CaV9Rh (P63/mmc)

The starting structure is that of CaNiAl9 (P63/mmc), with Al replaced by V, and Ni replaced by Rh.

VASP relaxed the atoms and the lattice in PBE, with PBE PAW potentials (Ca_pv, V_pv, Rh_pv), a 520 eV cutoff, Gaussian smearing of 0.1 eV and 4×4×3 k-points along the computed cell's own vectors. The spins are collinear and spin–orbit coupling is left out, so no moment has an orbital part. An atom's moment is the part within a sphere round it, so the atoms' moments needn't add up to the cell's.

Computing times, on virtual CPUs of a shared Intel Xeon server
Method | k-points | Work | Runs | Total CPU time
PBE (VASP) | 4×4×3 | 1 cell of 22 atoms, relaxed | 7 | 4 h
A total includes any relaxation, mostly from another method's geometry, and further runs for band edges, spin states, other properties or references, whose cells and meshes can differ.

A machine-learned potential finds that the relaxed structure, once disturbed, distorts and gains about 46 meV per atom or more. The atoms moved far, or the cell changed much in shape, as it relaxed. So its bonds may not be those of the starting structure. The PBE formation energy is against the pure elements, each relaxed by the same method, and has no fitted corrections. In a test on known compounds, such values lay typically 0.05 eV per atom from measured enthalpies, and over 0.18 in one case of ten.

The crystal is hexagonal (P63/mmc). Its 22-atom cell in fractional coordinates:
a, b, c = 6.847, 6.847, 8.856 Å; α, β, γ = 90°, 90°, 120°
Ca 0 0 0.75
Ca 0 0 0.25
V 0.9236 0.4618 0.75
V 0.4618 0.9236 0.25
V 0.4618 0.5382 0.25
V 0.5382 0.4618 0.75
V 0.5382 0.0764 0.75
V 0.0764 0.5382 0.25
V 0.4276 0.2138 0.0003
V 0.2138 0.4276 0.5003
V 0.2138 0.7862 0.5003
V 0.7862 0.2138 0.0003
V 0.7862 0.5724 0.0003
V 0.5724 0.7862 0.9997
V 0.2138 0.4276 0.9997
V 0.5724 0.7862 0.5003
V 0.2138 0.7862 0.9997
V 0.7862 0.2138 0.4997
V 0.4276 0.2138 0.4997
V 0.7862 0.5724 0.4997
Rh 0.6667 0.3333 0.25
Rh 0.3333 0.6667 0.75

Spin moments in μB, in the same order of atoms:
PBE: 0.00 0.00 0.00 0.00 0.00 0.00 0.00 0.00 0.00 0.00 0.00 0.00 0.00 0.00 0.00 0.00 0.00 0.00 0.00 0.00 0.00 0.00

Net spin moment of the 22-atom cell: PBE gives 0.00 μB
Formation energy: PBE gives 0.323 eV/atom
Volume: PBE gives 16.34 Å³ per atom

In PBE the state given has no atom with a moment of 0.1 μB or more, and no gap or one of under 0.1 eV. Its spins started with sizes of 2.5 μB on V. The crystal was relaxed from a start with parallel spins. No antiparallel start was tried, and one might keep its moments. The relaxation kept the symmetry of the atoms and their starting spins. Any distortions of under 0.02 Å were then averaged out.

As the formation energy is positive, the crystal is unstable against its elements in this method.